Relaxed structures: CuP2

Biaxial strain was applied to CuP2 in the (010) plane. Positive strain is tensile. The atoms and the rest of the lattice relaxed, so that the only stress is the imposed one.

CuP2 (P21/c), -0.5% biaxial strain in the (010) plane, relaxed in PBE (Quantum ESPRESSO) (doubtful):
{"group": "P2_1/c", "cell": {"a": 5.775, "b": 4.85, "c": 7.504, "beta": 112.54}, "sites": [["Cu", "4e", 0.1479, 0.5374, 0.4192], ["P", "4e", 0.2449, 0.2229, 0.6986], ["P", "4e", 0.4054, 0.6155, 0.0802]]}

CuP2 (P21/c), +0.5% biaxial strain in the (010) plane, relaxed in PBE (Quantum ESPRESSO) (doubtful):
{"group": "P2_1/c", "cell": {"a": 5.833, "b": 4.806, "c": 7.58, "beta": 112.54}, "sites": [["Cu", "4e", 0.1468, 0.5376, 0.4194], ["P", "4e", 0.2454, 0.2217, 0.6994], ["P", "4e", 0.4073, 0.6163, 0.0807]]}

CuP2 (P21/c), +1% biaxial strain in the (010) plane, relaxed in PBE (Quantum ESPRESSO) (doubtful):
{"group": "P2_1/c", "cell": {"a": 5.862, "b": 4.789, "c": 7.617, "beta": 112.54}, "sites": [["Cu", "4e", 0.1465, 0.5376, 0.4197], ["P", "4e", 0.2457, 0.2211, 0.6998], ["P", "4e", 0.4082, 0.6167, 0.081]]}

CuP2 (P21/c), +1% biaxial strain in the (010) plane, other dimensions held, relaxed in PBE (Quantum ESPRESSO) (doubtful):
{"group": "P2_1/c", "cell": {"a": 5.862, "b": 4.828, "c": 7.617, "beta": 112.54}, "sites": [["Cu", "4e", 0.1476, 0.5378, 0.4205], ["P", "4e", 0.246, 0.2211, 0.7001], ["P", "4e", 0.4078, 0.6158, 0.081]]}
